Relaxed structures: Rb2LiRhCl6

In Rb2LiRhCl6, every Cl atom was replaced by F or Br. Each began in the structure of Rb2LiRhCl6, and the atoms and the lattice relaxed within its symmetry.

Rb2LiRhCl6 (P-3m1), relaxed in PBEsol (ABINIT):
{"group": "P-3m1", "cell": {"a": 6.923, "c": 6.035}, "sites": [["Cl", "6i", 0.1578, 0.3156, 0.7272], ["Li", "1a", 0, 0, 0], ["Rb", "2d", "1/3", "2/3", 0.2833], ["Rh", "1b", 0, 0, 0.5]]}

Rb2LiRhBr6 (P-3m1), held on the lattice of Rb2LiRhCl6, relaxed in PBEsol (ABINIT):
{"group": "P-3m1", "cell": {"a": 6.924, "c": 6.034}, "sites": [["Br", "6i", 0.168, 0.336, 0.7338], ["Li", "1a", 0, 0, 0], ["Rb", "2d", "1/3", "2/3", 0.2572], ["Rh", "1b", 0, 0, 0.5]]}
